Relaxed structures: ZrWTe8

Biaxial strain was applied to ZrWTe8 in the (110) plane. Positive strain is tensile. The atoms and the rest of the lattice relaxed, so that the only stress is the imposed one.

ZrWTe8 (P422), -2% biaxial strain in the (110) plane, relaxed in PBEsol (VASP):
{"group": "C222", "cell": {"a": 8.978, "b": 9.261, "c": 6.744}, "sites": [["Te", "8l", 0.0899, 0.2359, 0.7629], ["Te", "8l", 0.2416, 0.091, 0.2361], ["W", "2a", 0, 0, 0], ["Zr", "2d", 0, 0, 0.5]]}

ZrWTe8 (P422), -1% biaxial strain in the (110) plane, relaxed in PBEsol (VASP):
{"group": "C222", "cell": {"a": 9.07, "b": 9.208, "c": 6.813}, "sites": [["Te", "8l", 0.0902, 0.236, 0.7635], ["Te", "8l", 0.2389, 0.0907, 0.2361], ["W", "2a", 0, 0, 0], ["Zr", "2d", 0, 0, 0.5]]}

ZrWTe8 (P422), +1% biaxial strain in the (110) plane, relaxed in PBEsol (VASP):
{"group": "C222", "cell": {"a": 9.12, "b": 9.253, "c": 6.95}, "sites": [["Te", "8l", 0.0901, 0.2334, 0.7642], ["Te", "8l", 0.2362, 0.0907, 0.2354], ["W", "2a", 0, 0, 0], ["Zr", "2d", 0, 0, 0.5]]}

ZrWTe8 (P422), +2% biaxial strain in the (110) plane, relaxed in PBEsol (VASP):
{"group": "C222", "cell": {"a": 9.083, "b": 9.345, "c": 7.019}, "sites": [["Te", "8l", 0.0898, 0.2306, 0.7644], ["Te", "8l", 0.2362, 0.0908, 0.2348], ["W", "2a", 0, 0, 0], ["Zr", "2d", 0, 0, 0.5]]}

ZrWTe8 (P422), +2% biaxial strain in the (110) plane, other dimensions held, relaxed in PBEsol (VASP):
{"group": "C222", "cell": {"a": 9.161, "b": 9.345, "c": 7.019}, "sites": [["Te", "8l", 0.0903, 0.2305, 0.7645], ["Te", "8l", 0.2343, 0.091, 0.2349], ["W", "2a", 0, 0, 0], ["Zr", "2d", 0, 0, 0.5]]}
